Relaxed structures: La4Br5Cl

Films of La4Br5Cl with (010) faces were cut to different thicknesses. Each has the bulk's composition, and bare surfaces. Indices refer to the conventional cell of the ordered crystal (C2/m). The in-plane lattice was held at the bulk's, and all atoms relaxed.

La4Br5Cl (C2/m), relaxed in PBEsol:
{"group": "C2/m", "cell": {"a": 18.079, "b": 4.016, "c": 8.494, "beta": 103.27}, "sites": [["Br", "2a", 0, 0, 0], ["Br", "4i", 0.1672, 0.5, 0.8421], ["Br", "4i", 0.1713, 0.5, 0.3058], ["Cl", "2c", 0, 0, 0.5], ["La", "4i", 0.0014, 0.5, 0.274], ["La", "4i", 0.1575, 0, 0.572]]}

The (010) surface of La4Br5Cl (C2/m), 4.0 Å film, relaxed in r2SCAN:
20
Lattice="8.6652 -0.1709 0 -4.5902 18.1285 0 0 0 15.0079" pbc="T T F"
Cl 2.038 8.979 6.098
Br 6.751 2.688 6.279
Br -2.295 9.064 6.255
Br -2.676 15.27 6.279
Br 2.121 3.106 6.434
Br 1.954 14.852 6.434
La 2.375 0.063 6.767
La 1.7 17.894 6.767
La 1.855 6.27 6.903
La 2.22 11.688 6.903
La 4.515 2.623 8.105
La -0.44 15.334 8.105
La 3.995 8.83 8.241
La 0.08 9.128 8.241
Br 4.249 5.787 8.573
Br -0.174 12.17 8.573
Br -0.381 6.205 8.729
Br 4.456 11.752 8.729
Br 0 0 8.753
Cl 4.333 -0.085 8.91

The (010) surface of La4Br5Cl (C2/m), 4.0 Å film, relaxed in PBEsol:
20
Lattice="8.4948 -0.0002 0 -4.1533 17.5965 0 0 0 15.0079" pbc="T T F"
Br 6.509 2.798 6.229
Cl 2.171 8.798 6.179
Br -2.168 14.798 6.229
Br -2.077 8.798 6.259
Br 2.058 3.046 6.396
Br 2.283 14.551 6.396
La 2.293 0.077 6.749
La 2.049 17.519 6.749
La 2.047 6.104 6.883
La 2.294 11.493 6.883
La 4.371 2.694 8.125
La -0.029 14.902 8.125
La 4.125 8.721 8.259
La 0.216 8.875 8.259
Br 4.36 5.752 8.612
Br -0.019 11.844 8.612
Br 0 0 8.749
Cl 4.247 0 8.829
Br -0.091 6 8.779
Br 4.432 11.597 8.779

The (010) surface of La4Br5Cl (C2/m), 6.0 Å film, relaxed in r2SCAN:
30
Lattice="8.6652 -0.1709 0 -4.5902 18.1285 0 0 0 17.0157" pbc="T T F"
Br 6.481 2.746 6.315
Br 2.229 3.051 6.327
Cl 2.038 8.979 6.274
Br 1.846 14.907 6.327
Br -2.406 15.211 6.315
Br -2.295 9.064 6.531
La 2.416 -0.001 6.571
La 1.659 17.959 6.571
La 2.11 6.115 6.811
La 1.965 11.842 6.811
Cl 4.333 -0.085 8.508
Br 0 0 8.508
La 4.412 2.746 8.508
Br 4.605 5.906 8.508
Br -0.297 5.952 8.508
La 4.028 8.943 8.508
La 0.047 9.014 8.508
Br 4.372 12.005 8.508
Br -0.53 12.051 8.508
La -0.337 15.211 8.508
La 2.11 6.115 10.204
La 1.965 11.842 10.204
La 2.416 -0.001 10.445
La 1.659 17.959 10.445
Br -2.295 9.064 10.485
Br 6.481 2.746 10.7
Br 2.229 3.051 10.689
Cl 2.038 8.979 10.742
Br 1.846 14.907 10.689
Br -2.406 15.211 10.7

The (010) surface of La4Br5Cl (C2/m), 6.0 Å film, relaxed in PBEsol:
30
Lattice="8.4948 -0.0002 0 -4.1533 17.5965 0 0 0 17.0157" pbc="T T F"
Br 6.307 2.83 6.287
Br 2.166 3.024 6.339
Cl 2.171 8.798 6.335
Br 2.175 14.573 6.339
Br -1.966 14.766 6.287
Br -2.077 8.798 6.527
La 2.348 0.041 6.601
La 1.994 17.555 6.601
La 2.27 6.002 6.81
La 2.071 11.594 6.81
Br 0 0 8.508
Cl 4.247 0 8.508
La 4.31 2.804 8.508
Br -0.081 5.773 8.508
Br 4.704 5.858 8.508
La 0.199 8.792 8.508
La 4.143 8.804 8.508
Br -0.362 11.738 8.508
Br 4.422 11.823 8.508
La 0.031 14.792 8.508
La 2.27 6.002 10.206
La 2.071 11.594 10.206
La 2.348 0.041 10.415
La 1.994 17.555 10.415
Br -2.077 8.798 10.489
Br 6.307 2.83 10.729
Br 2.166 3.024 10.677
Cl 2.171 8.798 10.681
Br 2.175 14.573 10.677
Br -1.966 14.766 10.729

The (010) surface of La4Br5Cl (C2/m), 8.0 Å film, relaxed in r2SCAN:
40
Lattice="8.6652 -0.1709 0 -4.5902 18.1285 0 0 0 19.0236" pbc="T T F"
Br 2.218 3.089 6.262
Cl 2.038 8.979 6.296
Br 1.857 14.868 6.262
Br 6.564 2.738 6.37
Br -2.489 15.219 6.37
La 2.52 0.001 6.535
Br -2.295 9.064 6.492
La 1.555 17.957 6.535
La 2.15 6.129 6.777
La 1.925 11.828 6.777
Br 0 0 8.44
La 4.354 2.687 8.449
Br -0.247 6.098 8.436
Br 4.322 11.859 8.436
La -0.279 15.27 8.449
La 4.049 8.799 8.485
La 0.026 9.159 8.485
Cl 4.333 -0.085 8.586
Br 4.509 5.765 8.609
Br -0.434 12.193 8.609
Br 1.861 3.129 10.415
Cl 2.038 8.979 10.438
Br 2.214 14.829 10.415
La 2.321 0.095 10.539
La 1.754 17.863 10.539
Br 6.617 2.795 10.588
La 2.016 6.206 10.575
Br -2.295 9.064 10.584
La 2.059 11.752 10.575
Br -2.542 15.163 10.588
La 4.22 2.764 12.247
La -0.145 15.194 12.247
Br 0 0 12.532
La 3.85 8.893 12.489
La 0.225 9.065 12.489
Cl 4.333 -0.085 12.728
Br -0.194 6.155 12.653
Br 4.269 11.803 12.653
Br 4.152 5.804 12.762
Br -0.077 12.153 12.762

The (010) surface of La4Br5Cl (C2/m), 8.0 Å film, relaxed in PBEsol:
40
Lattice="8.4948 -0.0002 0 -4.1533 17.5965 0 0 0 19.0236" pbc="T T F"
Br 6.323 2.848 6.333
Br 2.129 3.012 6.314
Br 2.213 14.584 6.314
Br -1.982 14.748 6.333
Cl 2.171 8.798 6.353
Br -2.077 8.798 6.465
La 2.437 0.017 6.646
La 1.905 17.579 6.646
La 2.246 5.967 6.807
La 2.095 11.629 6.807
Br 0 0 8.469
La 4.227 2.792 8.496
Br -0.098 5.876 8.492
La 4.166 8.732 8.458
La 0.175 8.864 8.458
Br 4.439 11.72 8.492
La 0.115 14.804 8.496
Cl 4.247 0 8.638
Br 4.6 5.782 8.563
Br -0.259 11.814 8.563
Cl 2.171 8.798 10.386
Br 6.516 2.922 10.531
Br 1.818 3.016 10.46
La 2.191 6.006 10.527
La 2.15 11.59 10.527
Br 2.524 14.58 10.46
Br -2.174 14.675 10.531
La 2.252 0.066 10.565
Br -2.077 8.798 10.555
La 2.09 17.53 10.565
La 4.172 2.831 12.216
La 0.17 14.766 12.216
La 0.36 8.815 12.377
La 3.981 8.781 12.377
Br 0 0 12.559
Cl 4.247 0 12.67
Br 4.289 5.786 12.71
Br 0.095 5.95 12.691
Br 4.247 11.646 12.691
Br 0.052 11.811 12.71
